Relaxed structures: BaCu2As2

In BaCu2As2, one Cu atom in 10 was replaced by Co, Ni or Ag. All runs used one cell of 25 atoms, in which the atoms and the lattice relaxed.

BaCu2As2 (I4/mmm), relaxed in PBEsol (VASP):
{"group": "I4/mmm", "cell": {"a": 4.177, "c": 11.517}, "sites": [["As", "4e", 0, 0, 0.3607], ["Ba", "2a", 0, 0, 0], ["Cu", "4d", 0, 0.5, 0.25]]}

Co substituting for Cu in BaCu2As2 (I4/mmm), 1 in 10, relaxed in PBEsol (VASP):
{"group": "I-4", "cell": {"a": 9.332, "c": 11.492}, "sites": [["As", "4e", 0, 0, 0.1408], ["As", "8g", 0.0943, 0.6902, 0.647], ["As", "8g", 0.0969, 0.7011, 0.3641], ["Ba", "2b", 0, 0, 0.5], ["Ba", "8g", 0.1014, 0.7024, 0.0015], ["Co", "2d", 0, 0.5, 0.75], ["Cu", "2c", 0, 0.5, 0.25], ["Cu", "8g", 0.1029, 0.203, 0.2495], ["Cu", "8g", 0.1032, 0.1991, 0.7492]]}

Ni substituting for Cu in BaCu2As2 (I4/mmm), 1 in 10, relaxed in PBEsol (VASP):
{"group": "I-4", "cell": {"a": 9.337, "c": 11.47}, "sites": [["As", "4e", 0, 0, 0.1398], ["As", "8g", 0.0962, 0.6938, 0.6447], ["As", "8g", 0.098, 0.7004, 0.3636], ["Ba", "2b", 0, 0, 0.5], ["Ba", "8g", 0.1006, 0.7014, 0], ["Cu", "2c", 0, 0.5, 0.25], ["Cu", "8g", 0.1016, 0.2021, 0.2502], ["Cu", "8g", 0.1026, 0.1988, 0.7496], ["Ni", "2d", 0, 0.5, 0.75]]}

Ag substituting for Cu in BaCu2As2 (I4/mmm), 1 in 10, relaxed in PBEsol (VASP):
{"group": "I-4", "cell": {"a": 9.508, "c": 11.201}, "sites": [["Ag", "2d", 0, 0.5, 0.75], ["As", "4e", 0, 0, 0.1359], ["As", "8g", 0.1046, 0.6976, 0.3616], ["As", "8g", 0.1065, 0.7134, 0.634], ["Ba", "2b", 0, 0, 0.5], ["Ba", "8g", 0.0989, 0.6985, 0.9992], ["Cu", "2c", 0, 0.5, 0.25], ["Cu", "8g", 0.0903, 0.2009, 0.249], ["Cu", "8g", 0.1001, 0.199, 0.7506]]}
